Relaxed structures: Sr2Ca2SiGe

In Sr2Ca2SiGe, every Ca atom was replaced by Ba or Pb. Each began in the structure of Sr2Ca2SiGe, and the atoms and the lattice relaxed within its symmetry.

Sr2Ca2SiGe (Imma), relaxed in PBEsol (GPAW):
{"group": "Imma", "cell": {"a": 6.906, "b": 6.906, "c": 15.396}, "sites": [["Ca", "8g", 0.25, 0.0006, 0.25], ["Ge", "4e", 0, 0.25, 0.8653], ["Si", "4e", 0, 0.25, 0.3646], ["Sr", "4e", 0, 0.25, 0.0673], ["Sr", "4e", 0, 0.25, 0.5669]]}

Sr2Pb2SiGe (Imma), held on the lattice of Sr2Ca2SiGe, relaxed in PBEsol (GPAW):
{"group": "Imma", "cell": {"a": 6.907, "b": 6.907, "c": 15.396}, "sites": [["Ge", "4e", 0, 0.25, 0.8741], ["Pb", "8g", 0.25, 0.0004, 0.25], ["Si", "4e", 0, 0.25, 0.3675], ["Sr", "4e", 0, 0.25, 0.0817], ["Sr", "4e", 0, 0.25, 0.5786]]}
